Relaxed structures: SrAlSi

In SrAlSi, one Si atom in 8 was replaced by Ga, Sb or Bi. All runs used one cell of 24 atoms, in which the atoms and the lattice relaxed.

SrAlSi (P-6m2), relaxed in PBEsol (GPAW):
{"group": "P-6m2", "cell": {"a": 4.246, "c": 4.659}, "sites": [["Al", "1d", "1/3", "2/3", 0.5], ["Si", "1b", 0, 0, 0.5], ["Sr", "1e", "2/3", "1/3", 0]]}

SrAlSi (P-6m2), relaxed in PW91 (VASP):
{"group": "P-6m2", "cell": {"a": 4.264, "c": 4.755}, "sites": [["Al", "1d", "1/3", "2/3", 0.5], ["Si", "1b", 0, 0, 0.5], ["Sr", "1e", "2/3", "1/3", 0]]}

SrAlSi (P-6m2), relaxed in PBE (CP2K):
{"group": "P-6m2", "cell": {"a": 4.259, "c": 4.778}, "sites": [["Al", "1d", "1/3", "2/3", 0.5], ["Si", "1b", 0, 0, 0.5], ["Sr", "1e", "2/3", "1/3", 0]]}

Ga substituting for Si in SrAlSi (P-6m2), 1 in 8, relaxed in r2SCAN (VASP):
{"group": "P-6m2", "cell": {"a": 8.536, "c": 9.564}, "sites": [["Al", "1e", "2/3", "1/3", 0], ["Al", "1f", "2/3", "1/3", 0.5], ["Al", "3j", 0.1661, 0.3323, 0], ["Al", "3k", 0.1667, 0.3334, 0.5], ["Ga", "1a", 0, 0, 0], ["Si", "1b", 0, 0, 0.5], ["Si", "3j", 0.002, 0.501, 0], ["Si", "3k", 0.0005, 0.5003, 0.5], ["Sr", "2h", "1/3", "2/3", 0.2484], ["Sr", "6n", 0.3346, 0.1673, 0.2493]]}

Ga substituting for Si in SrAlSi (P-6m2), 1 in 8, relaxed in PBEsol (GPAW):
{"group": "P-6m2", "cell": {"a": 8.525, "c": 9.343}, "sites": [["Al", "1e", "2/3", "1/3", 0], ["Al", "1f", "2/3", "1/3", 0.5], ["Al", "3j", 0.1667, 0.3335, 0], ["Al", "3k", 0.1666, 0.3333, 0.5], ["Ga", "1a", 0, 0, 0], ["Si", "1b", 0, 0, 0.5], ["Si", "3j", 0.0017, 0.5008, 0], ["Si", "3k", 0.0005, 0.5002, 0.5], ["Sr", "2h", "1/3", "2/3", 0.2488], ["Sr", "6n", 0.3349, 0.1675, 0.2497]]}

Ga substituting for Si in SrAlSi (P-6m2), 1 in 8, relaxed in PW91 (VASP):
{"group": "P-6m2", "cell": {"a": 8.564, "c": 9.526}, "sites": [["Al", "1e", "2/3", "1/3", 0], ["Al", "1f", "2/3", "1/3", 0.5], ["Al", "3j", 0.1664, 0.3329, 0], ["Al", "3k", 0.1667, 0.3333, 0.5], ["Ga", "1a", 0, 0, 0], ["Si", "1b", 0, 0, 0.5], ["Si", "3j", 0.0019, 0.501, 0], ["Si", "3k", 0.0005, 0.5002, 0.5], ["Sr", "2h", "1/3", "2/3", 0.2486], ["Sr", "6n", 0.3348, 0.1674, 0.2496]]}

Ga substituting for Si in SrAlSi (P-6m2), 1 in 8, relaxed in PBE (CP2K):
{"group": "P-6m2", "cell": {"a": 8.563, "c": 9.563}, "sites": [["Al", "1e", "2/3", "1/3", 0], ["Al", "1f", "2/3", "1/3", 0.5], ["Al", "3j", 0.1667, 0.3334, 0], ["Al", "3k", 0.1666, 0.3333, 0.5], ["Ga", "1a", 0, 0, 0], ["Si", "1b", 0, 0, 0.5], ["Si", "3j", 0.0021, 0.501, 0], ["Si", "3k", 0.0005, 0.5002, 0.5], ["Sr", "2h", "1/3", "2/3", 0.2487], ["Sr", "6n", 0.3348, 0.1674, 0.2492]]}

Sb substituting for Si in SrAlSi (P-6m2), 1 in 8, relaxed in r2SCAN (VASP):
{"group": "P-6m2", "cell": {"a": 8.579, "c": 9.544}, "sites": [["Al", "1e", "2/3", "1/3", 0], ["Al", "1f", "2/3", "1/3", 0.5], ["Al", "3j", 0.1781, 0.3561, 0], ["Al", "3k", 0.1661, 0.3323, 0.5], ["Sb", "1a", 0, 0, 0], ["Si", "1b", 0, 0, 0.5], ["Si", "3j", 0.5019, 0.0038, 0], ["Si", "3k", 0.5002, 0.0003, 0.5], ["Sr", "2h", "1/3", "2/3", 0.2559], ["Sr", "6n", 0.3369, 0.1684, 0.252]]}

Sb substituting for Si in SrAlSi (P-6m2), 1 in 8, relaxed in PBEsol (GPAW):
{"group": "P-6m2", "cell": {"a": 8.568, "c": 9.294}, "sites": [["Al", "1e", "2/3", "1/3", 0], ["Al", "1f", "2/3", "1/3", 0.5], ["Al", "3j", 0.1777, 0.3554, 0], ["Al", "3k", 0.1662, 0.3323, 0.5], ["Sb", "1a", 0, 0, 0], ["Si", "1b", 0, 0, 0.5], ["Si", "3j", 0.5021, 0.0041, 0], ["Si", "3k", 0.5001, 0.0003, 0.5], ["Sr", "2h", "1/3", "2/3", 0.2558], ["Sr", "6n", 0.337, 0.1685, 0.2518]]}

Sb substituting for Si in SrAlSi (P-6m2), 1 in 8, relaxed in PW91 (VASP):
{"group": "P-6m2", "cell": {"a": 8.613, "c": 9.495}, "sites": [["Al", "1e", "2/3", "1/3", 0], ["Al", "1f", "2/3", "1/3", 0.5], ["Al", "3j", 0.1784, 0.3569, 0], ["Al", "3k", 0.1661, 0.3322, 0.5], ["Sb", "1a", 0, 0, 0], ["Si", "1b", 0, 0, 0.5], ["Si", "3j", 0.5021, 0.0041, 0], ["Si", "3k", 0.5001, 0.0003, 0.5], ["Sr", "2h", "1/3", "2/3", 0.2562], ["Sr", "6n", 0.3373, 0.1686, 0.252]]}

Sb substituting for Si in SrAlSi (P-6m2), 1 in 8, relaxed in PBE (CP2K):
{"group": "P-6m2", "cell": {"a": 8.598, "c": 9.567}, "sites": [["Al", "1e", "2/3", "1/3", 0], ["Al", "1f", "2/3", "1/3", 0.5], ["Al", "3j", 0.1788, 0.3576, 0], ["Al", "3k", 0.1661, 0.3322, 0.5], ["Sb", "1a", 0, 0, 0], ["Si", "1b", 0, 0, 0.5], ["Si", "3j", 0.502, 0.0041, 0], ["Si", "3k", 0.5001, 0.0003, 0.5], ["Sr", "2h", "1/3", "2/3", 0.256], ["Sr", "6n", 0.3374, 0.1687, 0.2522]]}

Bi substituting for Si in SrAlSi (P-6m2), 1 in 8, relaxed in r2SCAN (VASP):
{"group": "P-6m2", "cell": {"a": 8.608, "c": 9.556}, "sites": [["Al", "1e", "2/3", "1/3", 0], ["Al", "1f", "2/3", "1/3", 0.5], ["Al", "3j", 0.1809, 0.3618, 0], ["Al", "3k", 0.1659, 0.3318, 0.5], ["Bi", "1a", 0, 0, 0], ["Si", "1b", 0, 0, 0.5], ["Si", "3j", 0.5021, 0.0043, 0], ["Si", "3k", 0.5002, 0.0004, 0.5], ["Sr", "2h", "1/3", "2/3", 0.2576], ["Sr", "6n", 0.3383, 0.1691, 0.2528]]}

Bi substituting for Si in SrAlSi (P-6m2), 1 in 8, relaxed in PBEsol (GPAW):
{"group": "P-6m2", "cell": {"a": 8.6, "c": 9.308}, "sites": [["Al", "1e", "2/3", "1/3", 0], ["Al", "1f", "2/3", "1/3", 0.5], ["Al", "3j", 0.1809, 0.3618, 0], ["Al", "3k", 0.1659, 0.3318, 0.5], ["Bi", "1a", 0, 0, 0], ["Si", "1b", 0, 0, 0.5], ["Si", "3j", 0.5025, 0.005, 0], ["Si", "3k", 0.5001, 0.0003, 0.5], ["Sr", "2h", "1/3", "2/3", 0.2577], ["Sr", "6n", 0.3387, 0.1693, 0.2527]]}

Bi substituting for Si in SrAlSi (P-6m2), 1 in 8, relaxed in PW91 (VASP):
{"group": "P-6m2", "cell": {"a": 8.649, "c": 9.509}, "sites": [["Al", "1e", "2/3", "1/3", 0], ["Al", "1f", "2/3", "1/3", 0.5], ["Al", "3j", 0.1819, 0.3638, 0], ["Al", "3k", 0.1658, 0.3317, 0.5], ["Bi", "1a", 0, 0, 0], ["Si", "1b", 0, 0, 0.5], ["Si", "3j", 0.5025, 0.0049, 0], ["Si", "3k", 0.5001, 0.0003, 0.5], ["Sr", "2h", "1/3", "2/3", 0.2583], ["Sr", "6n", 0.3391, 0.1696, 0.253]]}

Bi substituting for Si in SrAlSi (P-6m2), 1 in 8, relaxed in PBE (CP2K):
{"group": "P-6m2", "cell": {"a": 8.634, "c": 9.587}, "sites": [["Al", "1e", "2/3", "1/3", 0], ["Al", "1f", "2/3", "1/3", 0.5], ["Al", "3j", 0.1822, 0.3644, 0], ["Al", "3k", 0.1659, 0.3317, 0.5], ["Bi", "1a", 0, 0, 0], ["Si", "1b", 0, 0, 0.5], ["Si", "3j", 0.5024, 0.0048, 0], ["Si", "3k", 0.5001, 0.0003, 0.5], ["Sr", "2h", "1/3", "2/3", 0.2578], ["Sr", "6n", 0.3391, 0.1696, 0.2531]]}
